Hf3PtSe7Te (P3m1)

This crystal was built from Hf3ZrSe7Te (P3m1; itself made from HfSe2 by substitution) by replacing Zr by Sn, then replacing Sn by Pt.

We optimised the atoms and lattice with plane-wave rev-vdW-DF2 in VASP, keeping the symmetry. For comparison we relaxed it with r2SCAN+rVV10 (VASP).

Computing times, on virtual CPUs of a shared Intel Xeon server
Method | k-points | One run
rev-vdW-DF2 (VASP) | 10×10×1 | 7.5 min on 16 CPUs
r2SCAN+rVV10 (VASP) | 10×10×1 | 3.1 min on 16 CPUs
TM (VASP) | 10×10×1 | 12 min on 1 CPU
HSE06 (VASP) | 10×10×1 | 47 min on 16 CPUs
One run is the wall time to compute the 12-atom cell from scratch, at fixed geometry with those k-points, plus any analysis of its bands, orbitals and charges, which differs between methods. HSE06 (VASP) takes its exact exchange from every second k-point along each axis.

Spin-orbit coupling is left out of the properties listed below, though the crystal holds Pt and Te.

The crystal is trigonal (P3m1). Its primitive cell in extended XYZ format, in Å:
12
Lattice="-1.8857 -3.2661 0 3.7714 0 0 0 0 24.1533" pbc="T T T"
Se 0 -2.177 4.41
Se 0 -2.177 10.552
Se 1.886 -1.089 7.55
Se 0 -2.177 16.683
Se 1.886 -1.089 13.684
Se 0 -2.177 22.643
Se 1.886 -1.089 19.818
Pt 0 0 23.985
Te 1.886 -1.089 1.318
Hf 0 0 5.988
Hf 0 0 12.119
Hf 0 0 18.247

Hf has 6 Se at 2.68 to 2.69 Å.

Band gap (eV): rev-vdW-DF2 gives 0.00, r2SCAN+rVV10 gives 0.18
Formation energy (eV/atom): rev-vdW-DF2 gives −1.086, r2SCAN+rVV10 gives −1.263
Volume per atom (Å³): rev-vdW-DF2 gives 24.79, r2SCAN+rVV10 gives 25.21

It has no band gap in rev-vdW-DF2.